Relaxed structures: SnSi3S8

Shear strain was applied to SnSi3S8 between [010] and [001]. The strain is the decrease of the right angle between them, in hundredths of a radian. Indices refer to the conventional cell of the ordered crystal (C2). Only the atoms relaxed in the strained cells.

SnSi3S8 (C2), +1.8% shear strain between [010] and [001], relaxed in PBE (GPAW):
12
Lattice="4.4681 0.0326 4.0809 4.4683 0.0477 -4.0809 0.074 8.2105 -0.0001" pbc="T T T"
S 5.542 0.269 -2.274
Sn 2.35 6.174 -2.052
Si 6.652 2.115 -2.046
S 5.524 3.947 -1.818
S 7.725 1.962 -0.176
S 8.072 6.463 -0.05
Si 4.498 4.046 0.091
S 3.539 5.958 0.067
S 3.294 2.248 0.187
S 5.645 4.068 1.894
S 5.575 0.128 2.173
Si 4.473 0.131 4.003

SnSi3S8 (C2), +3.6% shear strain between [010] and [001], relaxed in PBE (GPAW):
12
Lattice="4.4681 0.0728 4.0809 4.4683 0.0879 -4.0809 0.1479 8.2105 -0.0001" pbc="T T T"
S 5.569 0.321 -2.279
Si 6.671 2.174 -2.052
Sn 2.406 6.186 -2.063
S 5.534 3.999 -1.823
S 7.725 2.033 -0.171
S 8.161 6.536 -0.041
Si 4.529 4.086 0.098
S 3.561 5.991 0.076
S 3.33 2.281 0.193
S 5.697 4.119 1.888
S 5.558 0.177 2.166
Si 4.48 0.17 4.009

SnSi3S8 (C2), +5.4% shear strain between [010] and [001], relaxed in PBE (GPAW):
12
Lattice="4.468 0.1129 4.0809 4.4684 0.1281 -4.0809 0.2219 8.2105 -0.0001" pbc="T T T"
S 5.595 0.374 -2.286
Si 6.689 2.233 -2.059
Sn 2.464 6.197 -2.074
S 5.544 4.05 -1.826
S 7.725 2.104 -0.167
S 8.248 6.61 -0.033
Si 4.56 4.125 0.106
S 3.585 6.024 0.084
S 3.366 2.315 0.198
S 5.749 4.17 1.882
S 5.542 0.225 2.159
Si 4.486 0.209 4.015
